Relaxed structures: Hf2ZrCo4Si4

One point defect at a time was put into Hf2ZrCo4Si4: Si-on-Co antisite; H interstitial. The perfect cell has 33 atoms. Its lattice was held, and the atoms relaxed.

A neutral Si-on-Co antisite in Hf2ZrCo4Si4 (Immm), 33-atom cell, relaxed in r2SCAN:
33
Lattice="-1.8716 -3.2137 6.2823 1.8716 3.2137 6.2823 -7.4864 6.4273 0" pbc="T T T"
Co -7.486 5.294 2.201
Si 0.014 1.252 2.313
Si -1.966 -0.104 2.739
Si -5.505 6.314 2.74
Si -3.73 3.17 3.572
Co -1.775 1.895 3.989
Co -5.617 1.929 4.074
Co -5.598 4.482 4.081
Co -1.918 4.503 4.083
Hf -3.785 -0.001 4.681
Hf -7.458 6.343 4.71
Hf -3.727 6.45 4.694
Si -1.881 -1.25 6.23
Si -1.88 1.231 6.242
Si -5.612 1.247 6.284
Zr -7.447 3.222 6.283
Zr -3.753 3.218 6.289
Zr -0.039 3.196 6.277
Si -5.594 5.2 6.304
Si -1.891 5.179 6.297
Si -5.611 7.708 6.254
Hf -3.77 0.021 7.874
Hf 0.022 0.072 7.874
Hf -3.737 6.451 7.902
Co -5.547 1.902 8.493
Co -1.936 1.897 8.464
Co -5.648 4.525 8.501
Co -1.845 4.483 8.504
Si -3.756 3.252 8.998
Si -1.889 0.172 9.91
Si -5.61 6.413 9.86
Co 0.036 1.26 10.344
Co -7.585 5.125 10.253

A neutral Si-on-Co antisite in Hf2ZrCo4Si4 (Immm), 33-atom cell, relaxed in PBEsol:
33
Lattice="-1.8643 -3.2 6.2581 1.8643 3.2 6.2581 -7.4573 6.3999 0" pbc="T T T"
Co -7.457 5.266 2.191
Si 0.016 1.247 2.297
Si -1.962 -0.106 2.728
Si -5.48 6.281 2.73
Si -3.715 3.154 3.557
Co -1.774 1.889 3.98
Co -5.597 1.923 4.063
Co -5.573 4.458 4.073
Co -1.915 4.485 4.068
Hf -3.77 -0.001 4.669
Hf -7.428 6.32 4.696
Hf -3.714 6.426 4.685
Si -1.874 -1.251 6.202
Si -1.874 1.231 6.217
Si -5.588 7.684 6.231
Si -5.589 1.247 6.261
Zr -7.418 3.209 6.26
Zr -3.738 3.204 6.264
Zr -0.038 3.184 6.255
Si -5.572 5.174 6.281
Si -1.884 5.152 6.272
Hf -3.752 0.014 7.838
Hf 0.019 0.071 7.837
Hf -3.723 6.426 7.865
Co -1.937 1.892 8.424
Co -5.518 1.893 8.457
Co -5.626 4.503 8.466
Co -1.84 4.464 8.467
Si -3.741 3.243 8.964
Si -5.589 6.388 9.82
Si -1.882 0.172 9.874
Co -7.551 5.103 10.219
Co 0.038 1.253 10.306

A neutral H interstitial in Hf2ZrCo4Si4 (Immm), 33-atom cell, relaxed in r2SCAN:
34
Lattice="-1.8716 -3.2137 6.2823 1.8716 3.2137 6.2823 -7.4864 6.4273 0" pbc="T T T"
Co 0.005 1.291 2.2
Co -7.481 5.143 2.201
Si -1.842 0.001 2.731
Si -5.615 6.427 2.704
Si -3.743 3.215 3.552
Co -5.617 1.93 4.048
Co -1.87 1.927 4.051
Co -5.615 4.498 4.055
Co -1.873 4.5 4.051
Hf -3.743 0 4.654
Hf -7.469 6.42 4.666
Hf -3.761 6.435 4.666
Si -1.87 1.204 6.245
Si -1.874 5.223 6.245
Si -1.874 -1.255 6.263
Si -5.612 1.255 6.263
Zr -7.486 3.214 6.267
Zr -3.732 3.216 6.265
Zr -0.011 3.212 6.265
Si -5.612 5.179 6.272
Si -5.618 7.675 6.272
H -1.872 3.214 7.44
Hf -3.743 0 7.873
Hf -7.485 6.422 7.874
Hf -3.745 6.433 7.874
Co -5.62 1.922 8.483
Co -1.871 1.935 8.471
Co -5.62 4.498 8.483
Co -1.872 4.492 8.471
Si -3.773 3.212 9.013
Si -1.872 -0.001 9.834
Si -5.615 6.427 9.828
Co 0.002 1.283 10.33
Co -7.486 5.142 10.337

A neutral H interstitial in Hf2ZrCo4Si4 (Immm), 33-atom cell, relaxed in PBEsol:
34
Lattice="-1.8643 -3.2 6.2581 1.8643 3.2 6.2581 -7.4573 6.3999 0" pbc="T T T"
Co 0.005 1.283 2.189
Co -7.452 5.123 2.19
Si -1.837 0.001 2.72
Si -5.593 6.4 2.695
Si -3.728 3.203 3.537
Co -5.594 1.924 4.037
Co -1.864 1.92 4.038
Co -5.594 4.478 4.042
Co -1.865 4.479 4.038
Hf -3.729 0 4.645
Hf -7.441 6.393 4.656
Hf -3.745 6.407 4.656
Si -1.867 -1.253 6.24
Si -1.862 1.207 6.223
Si -5.591 1.253 6.24
Zr -7.457 3.2 6.244
Zr -3.721 3.202 6.239
Zr -0.007 3.198 6.239
Si -5.591 5.153 6.248
Si -1.867 5.193 6.223
Si -5.595 7.646 6.248
H -1.864 3.2 7.389
Hf -3.729 0 7.835
Hf -7.455 6.395 7.837
Hf -3.731 6.405 7.837
Co -5.598 1.917 8.447
Co -1.864 1.926 8.44
Co -5.598 4.477 8.448
Co -1.865 4.474 8.44
Si -3.756 3.199 8.978
Si -1.865 -0.003 9.795
Si -5.593 6.4 9.791
Co 0.001 1.276 10.295
Co -7.457 5.122 10.3
